Relaxed structures: WTiO4

Hydrostatic pressure was applied to WTiO4. The atoms and the lattice relaxed at each pressure.

WTiO4 (Pmn21), relaxed in vdW-DF-cx (SIESTA):
{"group": "Pmn2_1", "cell": {"a": 2.85, "b": 9.533, "c": 4.777}, "sites": [["O", "2a", 0, 0.0206, 0.7711], ["O", "2a", 0, 0.2344, 0.2108], ["O", "2a", 0, 0.5224, 0.8231], ["O", "2a", 0, 0.7232, 0.2003], ["Ti", "2a", 0, 0.3814, 0.5015], ["W", "2a", 0, 0.8688, 0.4932]]}

WTiO4 (Pmn21), at 2 GPa, relaxed in r2SCAN (VASP):
{"group": "Pmn2_1", "cell": {"a": 2.849, "b": 9.524, "c": 4.765}, "sites": [["O", "2a", 0, 0.0206, 0.7692], ["O", "2a", 0, 0.2342, 0.2122], ["O", "2a", 0, 0.5229, 0.8224], ["O", "2a", 0, 0.7227, 0.2013], ["Ti", "2a", 0, 0.3813, 0.5017], ["W", "2a", 0, 0.8686, 0.4932]]}

WTiO4 (Pmn21), at 2 GPa, relaxed in PBEsol (VASP):
{"group": "Pmn2_1", "cell": {"a": 2.83, "b": 9.508, "c": 4.759}, "sites": [["O", "2a", 0, 0.0207, 0.7706], ["O", "2a", 0, 0.2343, 0.2118], ["O", "2a", 0, 0.5227, 0.8211], ["O", "2a", 0, 0.7232, 0.2013], ["Ti", "2a", 0, 0.3817, 0.5022], ["W", "2a", 0, 0.8686, 0.4929]]}

WTiO4 (Pmn21), at 2 GPa, relaxed in vdW-DF-cx (SIESTA):
{"group": "Pmn2_1", "cell": {"a": 2.843, "b": 9.509, "c": 4.764}, "sites": [["O", "2a", 0, 0.0209, 0.7702], ["O", "2a", 0, 0.2345, 0.2117], ["O", "2a", 0, 0.522, 0.8226], ["O", "2a", 0, 0.7229, 0.2004], ["Ti", "2a", 0, 0.3817, 0.5019], ["W", "2a", 0, 0.8686, 0.4931]]}

WTiO4 (Pmn21), at 4 GPa, relaxed in r2SCAN (VASP):
{"group": "Pmn2_1", "cell": {"a": 2.842, "b": 9.497, "c": 4.753}, "sites": [["O", "2a", 0, 0.0206, 0.7691], ["O", "2a", 0, 0.2346, 0.2124], ["O", "2a", 0, 0.5223, 0.8223], ["O", "2a", 0, 0.7227, 0.2008], ["Ti", "2a", 0, 0.3816, 0.502], ["W", "2a", 0, 0.8684, 0.4933]]}

WTiO4 (Pmn21), at 4 GPa, relaxed in PBEsol (VASP):
{"group": "Pmn2_1", "cell": {"a": 2.824, "b": 9.48, "c": 4.748}, "sites": [["O", "2a", 0, 0.0207, 0.7706], ["O", "2a", 0, 0.2347, 0.2121], ["O", "2a", 0, 0.5221, 0.821], ["O", "2a", 0, 0.7232, 0.2008], ["Ti", "2a", 0, 0.382, 0.5025], ["W", "2a", 0, 0.8684, 0.493]]}

WTiO4 (Pmn21), at 4 GPa, relaxed in vdW-DF-cx (SIESTA):
{"group": "Pmn2_1", "cell": {"a": 2.836, "b": 9.484, "c": 4.752}, "sites": [["O", "2a", 0, 0.0209, 0.7701], ["O", "2a", 0, 0.2349, 0.212], ["O", "2a", 0, 0.5214, 0.8227], ["O", "2a", 0, 0.7229, 0.1999], ["Ti", "2a", 0, 0.3819, 0.5022], ["W", "2a", 0, 0.8684, 0.4932]]}

WTiO4 (Pmn21), at 6 GPa, relaxed in r2SCAN (VASP):
{"group": "Pmn2_1", "cell": {"a": 2.836, "b": 9.471, "c": 4.743}, "sites": [["O", "2a", 0, 0.0205, 0.7692], ["O", "2a", 0, 0.2351, 0.2125], ["O", "2a", 0, 0.5216, 0.8225], ["O", "2a", 0, 0.7227, 0.2002], ["Ti", "2a", 0, 0.3819, 0.5022], ["W", "2a", 0, 0.8683, 0.4934]]}

WTiO4 (Pmn21), at 6 GPa, relaxed in PBEsol (VASP):
{"group": "Pmn2_1", "cell": {"a": 2.817, "b": 9.453, "c": 4.737}, "sites": [["O", "2a", 0, 0.0206, 0.7707], ["O", "2a", 0, 0.2353, 0.2121], ["O", "2a", 0, 0.5214, 0.8212], ["O", "2a", 0, 0.7232, 0.2001], ["Ti", "2a", 0, 0.3823, 0.5027], ["W", "2a", 0, 0.8682, 0.4931]]}

WTiO4 (Pmn21), at 6 GPa, relaxed in vdW-DF-cx (SIESTA):
{"group": "Pmn2_1", "cell": {"a": 2.829, "b": 9.449, "c": 4.746}, "sites": [["O", "2a", 0, 0.0206, 0.7707], ["O", "2a", 0, 0.2358, 0.2113], ["O", "2a", 0, 0.5202, 0.8239], ["O", "2a", 0, 0.7233, 0.1985], ["Ti", "2a", 0, 0.3823, 0.5024], ["W", "2a", 0, 0.8682, 0.4932]]}

WTiO4 (Pmn21), at 8 GPa, relaxed in r2SCAN (VASP):
{"group": "Pmn2_1", "cell": {"a": 2.829, "b": 9.441, "c": 4.735}, "sites": [["O", "2a", 0, 0.0203, 0.7696], ["O", "2a", 0, 0.2358, 0.2122], ["O", "2a", 0, 0.5207, 0.8231], ["O", "2a", 0, 0.7229, 0.1992], ["Ti", "2a", 0, 0.3822, 0.5025], ["W", "2a", 0, 0.8681, 0.4934]]}

WTiO4 (Pmn21), at 8 GPa, relaxed in PBEsol (VASP):
{"group": "Pmn2_1", "cell": {"a": 2.811, "b": 9.423, "c": 4.729}, "sites": [["O", "2a", 0, 0.0204, 0.7711], ["O", "2a", 0, 0.2359, 0.2119], ["O", "2a", 0, 0.5205, 0.8219], ["O", "2a", 0, 0.7235, 0.1991], ["Ti", "2a", 0, 0.3825, 0.5029], ["W", "2a", 0, 0.8681, 0.4932]]}

WTiO4 (Pmn21), at 8 GPa, relaxed in vdW-DF-cx (SIESTA):
{"group": "Pmn2_1", "cell": {"a": 2.821, "b": 9.28, "c": 4.79}, "sites": [["O", "2a", 0, 0.0149, 0.7823], ["O", "2a", 0, 0.244, 0.1987], ["O", "2a", 0, 0.5113, 0.8389], ["O", "2a", 0, 0.7296, 0.1843], ["Ti", "2a", 0, 0.3834, 0.5028], ["W", "2a", 0, 0.8674, 0.493]]}
